Computed properties of Mg2Hg4SeTe5 (P3m1)

This crystal was derived from Mg2Cd4SeTe5 (P3m1; itself made from CdTe by substitution) by replacing Cd by Hg.

How was it computed?
PBE: plane-wave DFT (VASP), gave the structure
PBE0: hybrid DFT (VASP), at the PBE geometry
MACE-MPA-0: machine-learned potential, relaxed for itself

Computing times, on virtual CPUs of a shared server
Method | k-points | One run
PBE (VASP) | 7×7×1 | 4.4 min on 2 CPUs
PBE0 (VASP) | 4×4×1 | 9.4 min on 12 CPUs
MACE-MPA-0 | n/a | under 1 s on 1 CPU
One run is the wall time to compute the 12-atom cell from scratch, at fixed geometry with those k-points, plus any analysis of its bands, orbitals and charges, which differs between methods.

Spin-orbit coupling is left out of the properties listed below, though the crystal holds Hg and Te. A review of the runs doubts the band gap from PBE0 (VASP), as the run may have ended in a false, metastable or unconverged electronic or spin state.

Where are the atoms?
The crystal is trigonal (P3m1). Its primitive cell in extended XYZ format, in Å:
12
Lattice="4.6371 0 0 -2.3186 4.0159 0 0 0 22.4993" pbc="T T T"
Mg 2.319 1.339 18.61
Mg 0 2.677 3.705
Se 2.319 1.339 16.014
Hg 0 0 22.365
Hg 0 2.677 15.255
Hg 0 0 11.363
Hg 2.319 1.339 7.469
Te 0 0 19.5
Te 0 2.677 12.369
Te 0 0 8.493
Te 2.319 1.339 4.592
Te 0 2.677 0.887

What is known of its stability?
At 0 K, MACE-MPA-0 finds no imaginary vibration in a supercell of 48 atoms.

What does the calculation predict?
Property | Method and value
Band gap (eV) | PBE gives 0.00, PBE0 gives 0.34
Formation energy (eV/atom) | PBE gives −0.410, MACE-MPA-0 gives −0.436
Volume per atom (Å³) | PBE gives 34.92, MACE-MPA-0 gives 35.24
Bulk modulus (GPa) | MACE-MPA-0 gives 35

It has no band gap in PBE. Local-orbital PBE in the program CP2K has no result, as it failed a test of convergence. mBJ in the program VASP has no result, as it failed a test of convergence.